Magnetic moments of La3ScMn2O8 (P4mm)

The starting structure is that of La3NdCu2O8 (P4mm), with Cu replaced by Mn, and Nd replaced by Sc.

VASP relaxed the atoms and the lattice in PBE+U, with PBE PAW potentials (O, Sc_sv, Mn_pv, La), a 520 eV cutoff, Gaussian smearing of 0.05 eV, U = 3.9 eV on Mn d and 6×6×2 k-points along the computed cell's own vectors. r2SCAN was run once at that geometry, with no U, from the same starting spins. The spins are collinear and spin–orbit coupling is left out, so no moment has an orbital part. An atom's moment is the part within a sphere round it, so the atoms' moments needn't add up to the cell's. In a test, such moments on V to Ni lay typically 0.2 to 0.4 μB from measured ordered moments. In a test, a search of spin orders like the one below ended with antiparallel spins for three in four known antiferromagnets, and with parallel ones for seven in eight ferromagnets.

Computing times, on virtual CPUs of a shared server
Method | k-points | Work | Runs | Total CPU time
PBE+U (VASP) | 6×6×2 | 1 cell of 14 atoms, relaxed | 9 | 8.8 h
r2SCAN (VASP) | 6×6×2 | 1 cell of 14 atoms, fixed geometry | 1 | 49 min
A total includes any relaxation, mostly from another method's geometry, and further runs for band edges, spin states, other properties or references, whose cells and meshes can differ.

A machine-learned potential finds that the relaxed structure, once disturbed, distorts and gains about 74 meV per atom or more. In a metal, r2SCAN tends to overstate moments. The PBE+U formation energy is against the pure elements, each relaxed by the same method but with no U on Mn. It includes the fitted corrections of Wang et al. (2021) that the Materials Project uses: −0.687 eV for each O and −1.668 eV for each Mn. In a test on known compounds, such values lay typically 0.05 eV per atom from measured enthalpies, and over 0.18 in one case of ten. It doesn't show whether the crystal is stable against other compounds.

Property | Method and value
Net spin moment of the 14-atom cell | PBE+U gives 9.46 μB, r2SCAN gives 9.00 μB
Formation energy | PBE+U gives −3.167 eV/atom
Volume | PBE+U gives 14.28 Å³ per atom

In PBE+U the state given has parallel spins, and no gap or one of under 0.1 eV. Its spins started with sizes of 5 μB on Mn. The crystal was first relaxed from a start with parallel spins, and two other patterns of signs were then tried at that geometry. The first state is the one given. The nearest other had antiparallel spins that cancel, and lay within 1 meV per atom of Mn of it, above or below. So small a difference leaves the true order open. The relaxation kept the symmetry of the atoms and their starting spins. Any distortions of under 0.02 Å were then averaged out.

The crystal is tetragonal, P4mm (No. 99), with a = 4.055 Å, c = 12.157 Å. These and the sites are of the conventional cell, and the computed one has 14 atoms.

Element | Site | Position | Spin moment in PBE+U (μB) | Spin moment in r2SCAN (μB)
O | 2c | 0, 1/2, 0.2304 | 0.02 | 0.02
O | 2c | 0, 1/2, 0.7521 | 0.01 | 0.01
O | 2c | 0, 1/2, 0.0058 | 0.02 | 0.06
O | 2c | 0, 1/2, 0.4895 | 0.03 | 0.05
Sc | 1b | 1/2, 1/2, 0.1627 | −0.05 | −0.06
Mn | 1a | 0, 0, 0.0271 | 4.46 | 4.30
Mn | 1b | 1/2, 1/2, 0.4941 | 4.40 | 4.05
La | 1a | 0, 0, 0.6538 | 0.01 | 0.00
La | 1a | 0, 0, 0.3436 | −0.02 | −0.02
La | 1b | 1/2, 1/2, 0.8630 | 0.01 | 0.01